Relaxed structures: PdAs2

In PdAs2, a fraction x of the As atoms was replaced by P. Every composition used one cell of 6 atoms with 4 of these sites, and the atoms and the lattice relaxed.

PdAs2 (C2/c), relaxed in LDA:
{"group": "C2/c", "cell": {"a": 6.929, "b": 6.155, "c": 6.153, "beta": 120.81}, "sites": [["As", "8f", 0.2024, 0.1134, 0.3361], ["Pd", "4c", 0.25, 0.25, 0]]}

PdP2 (C2/c), relaxed in LDA:
{"group": "C2/c", "cell": {"a": 6.723, "b": 5.814, "c": 5.818, "beta": 122.09}, "sites": [["P", "8f", 0.1906, 0.1221, 0.3353], ["Pd", "4c", 0.25, 0.25, 0]]}
